Relaxed structures: SnGeSb4Te8

A uniaxial stress strained SnGeSb4Te8 along [11-20]. Positive strain is tensile. The atoms and the rest of the lattice relaxed, so that the only stress is the imposed one.

SnGeSb4Te8 (R-3m), -0.8% uniaxial strain along [11-20], relaxed in rVV10:
{"group": "P-1", "cell": {"a": 4.367, "b": 4.396, "c": 28.013, "alpha": 85.73, "beta": 85.53, "gamma": 60.22}, "sites": [["Ge", "1h", 0.5, 0.5, 0.5], ["Sb", "2i", 0.2116, 0.2113, 0.3656], ["Sb", "2i", 0.2861, 0.2854, 0.1424], ["Sn", "1a", 0, 0, 0], ["Te", "2i", 0.0678, 0.0678, 0.7966], ["Te", "2i", 0.146, 0.1466, 0.5614], ["Te", "2i", 0.3565, 0.3565, 0.9305], ["Te", "2i", 0.4345, 0.4353, 0.6957]]}

SnGeSb4Te8 (R-3m), +0.8% uniaxial strain along [11-20], relaxed in rVV10:
{"group": "C2/m", "cell": {"a": 7.606, "b": 4.438, "c": 27.815, "beta": 94.94}, "sites": [["Ge", "2d", 0, 0.5, 0.5], ["Sb", "4i", 0.2114, 0, 0.6346], ["Sb", "4i", 0.2144, 0.5, 0.1426], ["Sn", "2a", 0, 0, 0], ["Te", "4i", 0.065, 0.5, 0.6959], ["Te", "4i", 0.0679, 0, 0.2036], ["Te", "4i", 0.1435, 0.5, 0.9304], ["Te", "4i", 0.1464, 0, 0.4385]]}

SnGeSb4Te8 (R-3m), +1.6% uniaxial strain along [11-20], relaxed in rVV10:
{"group": "C2/m", "cell": {"a": 7.592, "b": 4.473, "c": 27.711, "beta": 94.68}, "sites": [["Ge", "2d", 0, 0.5, 0.5], ["Sb", "4i", 0.2112, 0, 0.6347], ["Sb", "4i", 0.2146, 0.5, 0.1427], ["Sn", "2a", 0, 0, 0], ["Te", "4i", 0.0647, 0.5, 0.6961], ["Te", "4i", 0.0679, 0, 0.2037], ["Te", "4i", 0.1435, 0.5, 0.9303], ["Te", "4i", 0.1466, 0, 0.4384]]}

SnGeSb4Te8 (R-3m), +1.6% uniaxial strain along [11-20], other dimensions held, relaxed in rVV10:
{"group": "P-1", "cell": {"a": 4.406, "b": 4.421, "c": 27.903, "alpha": 85.59, "beta": 85.51, "gamma": 60.9}, "sites": [["Ge", "1h", 0.5, 0.5, 0.5], ["Sb", "2i", 0.2132, 0.2134, 0.3657], ["Sb", "2i", 0.2837, 0.2831, 0.1423], ["Sn", "1a", 0, 0, 0], ["Te", "2i", 0.0706, 0.0711, 0.797], ["Te", "2i", 0.1457, 0.146, 0.5614], ["Te", "2i", 0.3573, 0.3573, 0.9305], ["Te", "2i", 0.4323, 0.4323, 0.6954]]}
